Monoclinic NaCoP2O7 from first principles

The starting structure is that of LiFeAs2O7 (C2), with Fe replaced by Co, As replaced by P, and Li replaced by Na.

Method
VASP relaxed the atoms and the lattice in PBE+U, with PBE PAW potentials (O, Na_pv, P, Co), a 520 eV cutoff, Gaussian smearing of 0.05 eV, U = 3.32 eV on Co d and 5×5×2 k-points along the computed cell's own vectors. r2SCAN was run once at that geometry, with no U, from the same starting spins. The spins are collinear and spin–orbit coupling is left out, so no moment has an orbital part. An atom's moment is the part within a sphere round it, so the atoms' moments needn't add up to the cell's. In a test, such moments on V to Ni lay typically 0.2 to 0.4 μB from measured ordered moments. In a test, a search of spin orders like the one below ended with antiparallel spins for three in four known antiferromagnets, and with parallel ones for seven in eight ferromagnets.

Computing times, on virtual CPUs of a shared Intel Xeon server
Method | k-points | Work | Runs | Total CPU time
PBE+U (VASP) | 5×5×2 | 1 cell of 22 atoms, relaxed | 18 | 4.2 h
r2SCAN (VASP) | 5×5×2 | 1 cell of 22 atoms, fixed geometry | 1 | 45 min
A total includes any relaxation, mostly from another method's geometry, and further runs for band edges, spin states, other properties or references, whose cells and meshes can differ.

The PBE+U formation energy is against the pure elements, each relaxed by the same method but with no U on Co. It includes the fitted corrections of Wang et al. (2021) that the Materials Project uses: −0.687 eV for each O and −1.638 eV for each Co. In a test on known compounds, such values lay typically 0.05 eV per atom from measured enthalpies, and over 0.18 in one case of ten. It doesn't show whether the crystal is stable against other compounds.

Structure
The crystal is monoclinic (C2). Its 22-atom cell in JSON:
{"lattice_angstrom": [[-0.9336, 0.0, 4.4385], [3.2994, -4.1847, 0.1441], [6.5988, 8.3693, 0.2882]], "species": ["O", "O", "O", "O", "O", "O", "O", "O", "O", "O", "O", "O", "O", "O", "Na", "Na", "P", "P", "P", "P", "Co", "Co"], "fractional": [[0.7892, 0.1933, 0.1296], [0.2108, 0.7407, 0.4034], [0.7447, 0.0067, 0.3287], [0.2553, 0.3426, 0.9967], [0.2893, 0.9612, 0.1593], [0.7107, 0.6813, 0.0194], [0.5, 0.4081, 0.2959], [0.7892, 0.1933, 0.6296], [0.2108, 0.7407, 0.9034], [0.7447, 0.0067, 0.8287], [0.2553, 0.3426, 0.4967], [0.2893, 0.9612, 0.6593], [0.7107, 0.6813, 0.5194], [0.5, 0.4081, 0.7959], [0.0, 0.6167, 0.1916], [0.0, 0.6167, 0.6916], [0.583, 0.1213, 0.2278], [0.417, 0.5444, 0.4394], [0.583, 0.1213, 0.7278], [0.417, 0.5444, 0.9394], [0.0, 0.999, 0.5005], [0.0, 0.999, 0.0005]]}

Spin moments in μB, in the same order of atoms:
PBE+U: −0.15 0.16 0.03 −0.08 −0.08 −0.09 0.00 0.15 −0.16 −0.03 0.08 0.08 0.09 0.00 0.00 0.00 0.00 0.01 0.00 −0.01 3.15 −3.15
r2SCAN: −0.17 0.18 0.04 −0.09 −0.09 −0.10 0.00 0.17 −0.18 −0.04 0.09 0.09 0.10 0.00 0.00 0.00 0.00 0.01 0.00 −0.01 3.11 −3.11

Results
Property | Method and value
Net spin moment of the 22-atom cell | PBE+U gives 0.00 μB, r2SCAN gives 0.00 μB
Formation energy | PBE+U gives −2.340 eV/atom
Volume | PBE+U gives 11.24 Å³ per atom

In PBE+U the state given has antiparallel spins that cancel, and a gap at the computed k-points. Its spins started with sizes of 4 μB on Co. The cell was doubled to hold this order. The crystal was first relaxed from a start with parallel spins, and two other patterns of signs were then tried at that geometry. The lower lay 8 meV per atom of Co below the first state, so it was relaxed in its turn and is the one given. The first had parallel spins, with a net moment of 8.00 μB for this cell. So small a difference leaves the true order open. The same was done from low starting moments on Co, which ended 67 meV per atom higher, with no moment on Co. The relaxation kept the symmetry of the atoms and their starting spins. Any distortions of under 0.02 Å were then averaged out.